Relaxed structures: CdCl2

In a sheet of CdCl2, every Cl atom was replaced by F, Br or I. Each began in the structure of CdCl2, and the atoms and the in-plane lattice relaxed within its symmetry.

A sheet of CdCl2, relaxed in PBEsol+D3 (GPAW):
3
Lattice="1.8882 -3.2705 0 1.8882 3.2705 0 0 0 15.8968" pbc="T T F"
Cl 1.888 -1.09 6.502
Cd 0 0 7.948
Cl 1.888 1.09 9.395

A sheet of CdI2, relaxed in PBEsol+D3 (GPAW):
3
Lattice="2.0856 -3.6123 0 2.0856 3.6123 0 0 0 16.2895" pbc="T T F"
I 2.086 -1.204 6.422
Cd 0 0 8.145
I 2.086 1.204 9.868

A sheet of CdBr2, held on the lattice of CdCl2, relaxed in PBEsol (VASP):
3
Lattice="1.9108 -3.3096 0 1.9108 3.3096 0 0 0 15.8968" pbc="T T F"
Br 1.911 -1.103 6.312
Cd 0 0 7.948
Br 1.911 1.103 9.585
